Relaxed structures: HfZr2N

Superlattices of HfZr2N and HfTi2N were built with (001) interfaces. Each has n planes of Zr and then n of Ti, and n was varied. Indices refer to the conventional cell of the ordered crystal (Cmc21). Each stands free: its atoms and lattice relaxed, so the two kinds of layer share one in-plane lattice. The two pure crystals are given unstrained, in the same structure.

HfZr2N (Cmc21), relaxed in BEEF-vdW (VASP):
{"group": "Cmc2_1", "cell": {"a": 3.237, "b": 17.029, "c": 5.211}, "sites": [["Hf", "4a", 0, 0.1142, 0.0019], ["N", "4a", 0, 0.3346, 0.2668], ["Zr", "4a", 0, 0.2221, 0.5184], ["Zr", "4a", 0, 0.4428, 0.0005]]}

HfZrTiN (Cm), 1 + 1 superlattice, relaxed in PBEsol (VASP):
{"group": "Cm", "cell": {"a": 16.117, "b": 3.147, "c": 5.037, "beta": 90.24}, "sites": [["Hf", "2a", 0.11, 0, 0.0128], ["Hf", "2a", 0.3898, 0.5, 0.488], ["N", "2a", 0.1697, 0.5, 0.7845], ["N", "2a", 0.3334, 0, 0.24], ["Ti", "2a", 0.2784, 0.5, 0.0259], ["Ti", "2a", 0.4358, 0, 0.988], ["Zr", "2a", 0.057, 0.5, 0.5109], ["Zr", "2a", 0.2259, 0, 0.5251]]}

HfZrTiN (Cm), 1 + 1 superlattice, relaxed in BEEF-vdW (VASP):
{"group": "Cm", "cell": {"a": 16.342, "b": 3.18, "c": 5.089, "beta": 90.52}, "sites": [["Hf", "2a", 0.1104, 0, 0.0106], ["Hf", "2a", 0.3891, 0.5, 0.4941], ["N", "2a", 0.1694, 0.5, 0.7825], ["N", "2a", 0.3338, 0, 0.2419], ["Ti", "2a", 0.279, 0.5, 0.0248], ["Ti", "2a", 0.4366, 0, 0.9913], ["Zr", "2a", 0.0563, 0.5, 0.5073], ["Zr", "2a", 0.2254, 0, 0.5225]]}

HfZrTiN (Cm), 2 + 2 superlattice, relaxed in r2SCAN (VASP):
{"group": "Cm", "cell": {"a": 16.307, "b": 3.172, "c": 10.148, "beta": 90.04}, "sites": [["Hf", "2a", 0.1102, 0, 0.2426], ["Hf", "2a", 0.1108, 0, 0.7573], ["Hf", "2a", 0.3865, 0.5, 0.49], ["Hf", "2a", 0.3923, 0.5, 0.01], ["N", "2a", 0.1638, 0.5, 0.6353], ["N", "2a", 0.1713, 0.5, 0.1282], ["N", "2a", 0.3321, 0, 0.3672], ["N", "2a", 0.3327, 0, 0.8969], ["Ti", "2a", 0.0653, 0.5, 0.0022], ["Ti", "2a", 0.2248, 0, 0.0184], ["Ti", "2a", 0.2781, 0.5, 0.2558], ["Ti", "2a", 0.439, 0, 0.2483], ["Zr", "2a", 0.0556, 0.5, 0.4954], ["Zr", "2a", 0.2225, 0, 0.5066], ["Zr", "2a", 0.2747, 0.5, 0.7694], ["Zr", "2a", 0.4403, 0, 0.7516]]}

HfZrTiN (Cm), 2 + 2 superlattice, relaxed in PBEsol (VASP):
{"group": "Cm", "cell": {"a": 16.113, "b": 3.148, "c": 10.067, "beta": 90.13}, "sites": [["Hf", "2a", 0.1097, 0, 0.2424], ["Hf", "2a", 0.1099, 0, 0.7576], ["Hf", "2a", 0.3869, 0.5, 0.4904], ["Hf", "2a", 0.3934, 0.5, 0.0107], ["N", "2a", 0.1639, 0.5, 0.6342], ["N", "2a", 0.1721, 0.5, 0.1278], ["N", "2a", 0.3313, 0, 0.3662], ["N", "2a", 0.3325, 0, 0.8966], ["Ti", "2a", 0.0662, 0.5, 0.0026], ["Ti", "2a", 0.2253, 0, 0.0185], ["Ti", "2a", 0.2782, 0.5, 0.2555], ["Ti", "2a", 0.4386, 0, 0.2489], ["Zr", "2a", 0.0551, 0.5, 0.4953], ["Zr", "2a", 0.2221, 0, 0.5063], ["Zr", "2a", 0.2745, 0.5, 0.7695], ["Zr", "2a", 0.4403, 0, 0.7527]]}

HfZrTiN (Cm), 2 + 2 superlattice, relaxed in BEEF-vdW (VASP):
{"group": "Cm", "cell": {"a": 16.345, "b": 3.18, "c": 10.17, "beta": 90.13}, "sites": [["Hf", "2a", 0.1099, 0, 0.2431], ["Hf", "2a", 0.1106, 0, 0.7585], ["Hf", "2a", 0.3867, 0.5, 0.4916], ["Hf", "2a", 0.3927, 0.5, 0.0114], ["N", "2a", 0.1638, 0.5, 0.6345], ["N", "2a", 0.1716, 0.5, 0.1275], ["N", "2a", 0.3319, 0, 0.3666], ["N", "2a", 0.3326, 0, 0.8965], ["Ti", "2a", 0.0648, 0.5, 0.0024], ["Ti", "2a", 0.2243, 0, 0.0172], ["Ti", "2a", 0.2785, 0.5, 0.255], ["Ti", "2a", 0.4395, 0, 0.2492], ["Zr", "2a", 0.0549, 0.5, 0.4954], ["Zr", "2a", 0.222, 0, 0.5055], ["Zr", "2a", 0.2752, 0.5, 0.7683], ["Zr", "2a", 0.441, 0, 0.7526]]}

HfTi2N (Cmc21), relaxed in PBEsol (VASP):
{"group": "Cmc2_1", "cell": {"a": 3.1, "b": 15.244, "c": 4.912}, "sites": [["Hf", "4a", 0, 0.1022, 0.5018], ["N", "4a", 0, 0.3292, 0.2406], ["Ti", "4a", 0, 0.2264, 0.9624], ["Ti", "4a", 0, 0.4345, 0.5076]]}

HfTi2N (Cmc21), relaxed in BEEF-vdW (VASP):
{"group": "Cmc2_1", "cell": {"a": 3.131, "b": 15.46, "c": 4.959}, "sites": [["Hf", "4a", 0, 0.1031, 0.499], ["N", "4a", 0, 0.3294, 0.2414], ["Ti", "4a", 0, 0.2254, 0.9662], ["Ti", "4a", 0, 0.4358, 0.5058]]}
